Tetragonal ScVIr6 from first principles

This crystal was built from VIr3 (Pm-3m) by replacing 50% of the V by Sc in an ordered pattern.

How was it computed?
r2SCAN: meta-GGA DFT (VASP), gave the structure
HSE06: hybrid DFT (VASP), at the r2SCAN geometry
PBEsol: plane-wave DFT (Quantum ESPRESSO), relaxed for itself
PET-OMat-S: machine-learned potential, relaxed for itself

Computing times, on virtual CPUs of a shared AMD EPYC server
Method | k-points | One run
r2SCAN (VASP) | 7×7×10 | not given
PBEsol (Quantum ESPRESSO) | 7×7×10 | 2.5 min on 8 CPUs
SCAN+rVV10 (VASP) | 7×7×10 | not given
TPSS (VASP) | 7×7×10 | not given
HSE06 (VASP) | 6×6×8 | not given
PET-OMat-S | n/a | under 1 s on 1 CPU
One run is the wall time to compute the 8-atom cell from scratch, at fixed geometry with those k-points, plus any analysis of its bands, orbitals and charges, which differs between methods. HSE06 (VASP) takes its exact exchange from every second k-point along each axis.

HSE06 tends to make a metal's bands too wide and its moments too large, so a GGA is often nearer to measurement. The density of states is a broadened average over interpolated bands, and can be 20% or more from the value at the Fermi level itself. The k-mesh alone can make changes of about 3% in the density of states, so its trend here is hardly resolved.

What does the calculation predict?
Method | Formation energy (eV/atom) | Volume per atom (Å³) | Bulk modulus (GPa) | Density of states at E_F (states/eV per atom)
r2SCAN | −0.622 | 14.51 | n/a | 0.73
HSE06 | n/a | n/a | n/a | 0.51
PBEsol | −0.559 | 14.21 | n/a | 0.76
PET-OMat-S | −0.561 | 14.73 | 264 | n/a

It has no band gap in r2SCAN, and the states at the Fermi level are mainly Ir d. It has none in HSE06 either.

What is known of its stability?
At 0 K, PET-OMat-S finds no imaginary vibration in a supercell of 64 atoms.

Where are the atoms?
Tetragonal, P4/mmm (No. 123), with a = 5.494 Å, c = 3.846 Å
Sc 1a (0, 0, 0)
V 1c (1/2, 1/2, 0)
Ir 2f (0, 1/2, 0), 4k (0.260, 0.260, 1/2)